Crystal record: Na2CaZrO4 (P-1)

This crystal was built from Na2SrZrO4 (C2/m; itself made from NaScO2 by substitution) by replacing Sr by Ca, then rearranging the Ca and Zr atoms into a pattern of space group P-1.

Method
PBEsol: plane-wave DFT (VASP), gave the structure
MACE-MPA-0+D3(BJ): machine-learned potential, relaxed for itself
r2SCAN: meta-GGA DFT (VASP), at the PBEsol geometry

Computing times, on virtual CPUs of a shared server
Method | k-points | One run
PBEsol (VASP) | 4×3×3 | 3.8 min on 6 CPUs
r2SCAN (VASP) | 4×3×3 | 4.7 min on 16 CPUs
MACE-MPA-0+D3(BJ) | n/a | under 1 s on 1 CPU
One run is the wall time to compute the 24-atom cell from scratch, at fixed geometry with those k-points, plus any analysis of its bands, orbitals and charges, which differs between methods.

Structure
data_Na2CaZrO4
_symmetry_space_group_name_H-M 'P-1'
_symmetry_Int_Tables_number 2
_cell_length_a 6.648
_cell_length_b 7.423
_cell_length_c 7.438
_cell_angle_alpha 96.56
_cell_angle_beta 103.24
_cell_angle_gamma 116.59
loop_
_atom_site_label
_atom_site_fract_x
_atom_site_fract_y
_atom_site_fract_z
O1 0.394 0.5711 0.3638
O2 0.6174 0.1169 0.3312
O3 0.3534 0.2324 0.0278
O4 0.8843 0.2201 0.0069
O5 0.1365 0.0984 0.3043
O6 0.1697 0.4496 0.6646
Na1 0.2478 0.1648 0.6648
Na2 0.2498 0.5022 0.0016
Na3 0.2481 0.8329 0.3312
Ca1 0.5 0 0
Zr1 0.5043 0.3324 0.3349
Ca2 0.002 0.6648 0.6678
Zr2 0 0 0

Stability
At 0 K, MACE-MPA-0+D3(BJ) finds no imaginary vibration in a supercell of 48 atoms.

Properties
Band gap (eV): PBEsol gives 4.24, r2SCAN gives 4.80
Formation energy (eV/atom): PBEsol gives −2.743, MACE-MPA-0+D3(BJ) gives −2.859
Volume per atom (Å³): PBEsol gives 12.89, MACE-MPA-0+D3(BJ) gives 13.01
Bulk modulus (GPa): MACE-MPA-0+D3(BJ) gives 89

In PBEsol the gap is indirect; the valence edge is mainly O p; the conduction edge is mainly Zr d.